Relaxed structures: TaRu2In

Films of TaRu2In with (110) faces were cut to different thicknesses. Each has the bulk's composition, and bare surfaces. The in-plane lattice was held at the bulk's, and all atoms relaxed.

TaRu2In (P4/mmm), relaxed in PBEsol:
{"group": "P4/mmm", "cell": {"a": 3.168, "c": 6.316}, "sites": [["In", "1d", 0.5, 0.5, 0.5], ["Ru", "2g", 0, 0, 0.2341], ["Ta", "1c", 0.5, 0.5, 0]]}

TaRu2In (P4/mmm), relaxed in r2SCAN+rVV10:
{"group": "P4/mmm", "cell": {"a": 3.174, "c": 6.329}, "sites": [["In", "1d", 0.5, 0.5, 0.5], ["Ru", "2g", 0, 0, 0.234], ["Ta", "1c", 0.5, 0.5, 0]]}

The (110) surface of TaRu2In (P4/mmm), 4.5 Å film, relaxed in r2SCAN:
8
Lattice="6.354 0 0 0 4.5002 0 0 0 15.243" pbc="T T F"
In 3.177 0 6.242
Ta 0 0 6.542
Ru 1.481 2.25 6.692
Ru 4.873 2.25 6.692
Ru 1.481 0 8.551
Ru 4.873 0 8.551
Ta 0 2.25 8.701
In 3.177 2.25 9.001

The (110) surface of TaRu2In (P4/mmm), 4.5 Å film, relaxed in PBEsol:
8
Lattice="6.3163 0 0 0 4.4795 0 0 0 15.243" pbc="T T F"
In 3.158 0 6.234
Ta 0 0 6.542
Ru 1.483 2.24 6.704
Ru 4.833 2.24 6.704
Ru 1.483 0 8.539
Ru 4.833 0 8.539
Ta 0 2.24 8.701
In 3.158 2.24 9.009

The (110) surface of TaRu2In (P4/mmm), 4.5 Å film, relaxed in r2SCAN+rVV10:
8
Lattice="6.3294 0 0 0 4.4882 0 0 0 15.243" pbc="T T F"
In 3.165 0 6.235
Ta 0 0 6.535
Ru 1.479 2.244 6.693
Ru 4.85 2.244 6.693
Ru 1.479 0 8.55
Ru 4.85 0 8.55
Ta 0 2.244 8.708
In 3.165 2.244 9.008

The (110) surface of TaRu2In (P4/mmm), 6.7 Å film, relaxed in r2SCAN:
12
Lattice="6.354 0 0 0 4.5002 0 0 0 17.486" pbc="T T F"
In 3.177 0 6.139
Ta 0 0 6.594
Ru 1.507 2.25 6.641
Ru 4.847 2.25 6.641
Ru 1.488 0 8.743
Ru 4.866 0 8.743
Ta 0 2.25 8.743
In 3.177 2.25 8.743
Ru 1.507 2.25 10.845
Ru 4.847 2.25 10.845
Ta 0 0 10.892
In 3.177 0 11.347

The (110) surface of TaRu2In (P4/mmm), 6.7 Å film, relaxed in PBEsol:
12
Lattice="6.3163 0 0 0 4.4795 0 0 0 17.486" pbc="T T F"
In 3.158 0 6.151
Ta 0 0 6.606
Ru 1.497 2.24 6.649
Ru 4.819 2.24 6.649
Ru 1.494 0 8.743
Ru 4.823 0 8.743
Ta 0 2.24 8.743
In 3.158 2.24 8.743
Ru 1.497 2.24 10.837
Ru 4.819 2.24 10.837
Ta 0 0 10.88
In 3.158 0 11.335

The (110) surface of TaRu2In (P4/mmm), 6.7 Å film, relaxed in r2SCAN+rVV10:
12
Lattice="6.3294 0 0 0 4.4882 0 0 0 17.486" pbc="T T F"
In 3.165 0 6.145
Ta 0 0 6.592
Ru 1.504 2.244 6.644
Ru 4.825 2.244 6.644
Ru 1.488 0 8.743
Ru 4.841 0 8.743
Ta 0 2.244 8.743
In 3.165 2.244 8.743
Ru 1.504 2.244 10.842
Ru 4.825 2.244 10.842
Ta 0 0 10.894
In 3.165 0 11.341

The (110) surface of TaRu2In (P4/mmm), 9.0 Å film, relaxed in r2SCAN:
16
Lattice="6.354 0 0 0 4.5002 0 0 0 19.729" pbc="T T F"
In 3.177 0 6.165
Ta 0 0 6.552
Ru 1.509 2.25 6.663
Ru 4.845 2.25 6.663
Ru 1.49 0 8.723
Ru 4.864 0 8.723
Ta 0 2.25 8.731
In 3.177 2.25 8.76
Ta 0 0 10.998
In 3.177 0 10.969
Ru 1.49 2.25 11.006
Ru 4.864 2.25 11.006
Ru 1.509 0 13.066
Ru 4.845 0 13.066
Ta 0 2.25 13.177
In 3.177 2.25 13.564

The (110) surface of TaRu2In (P4/mmm), 9.0 Å film, relaxed in PBEsol:
16
Lattice="6.3163 0 0 0 4.4795 0 0 0 19.729" pbc="T T F"
In 3.158 0 6.182
Ta 0 0 6.562
Ru 1.504 2.24 6.68
Ru 4.812 2.24 6.68
Ru 1.486 0 8.722
Ru 4.83 0 8.722
Ta 0 2.24 8.738
In 3.158 2.24 8.772
Ta 0 0 10.991
In 3.158 0 10.957
Ru 1.486 2.24 11.007
Ru 4.83 2.24 11.007
Ru 1.504 0 13.049
Ru 4.812 0 13.049
Ta 0 2.24 13.167
In 3.158 2.24 13.547

The (110) surface of TaRu2In (P4/mmm), 9.0 Å film, relaxed in r2SCAN+rVV10:
16
Lattice="6.3294 0 0 0 4.4882 0 0 0 19.729" pbc="T T F"
In 3.165 0 6.174
Ta 0 0 6.552
Ru 1.508 2.244 6.669
Ru 4.822 2.244 6.669
Ru 1.489 0 8.725
Ru 4.84 0 8.725
Ta 0 2.244 8.735
In 3.165 2.244 8.766
Ta 0 0 10.995
In 3.165 0 10.963
Ru 1.489 2.244 11.004
Ru 4.84 2.244 11.004
Ru 1.508 0 13.06
Ru 4.822 0 13.06
Ta 0 2.244 13.177
In 3.165 2.244 13.555
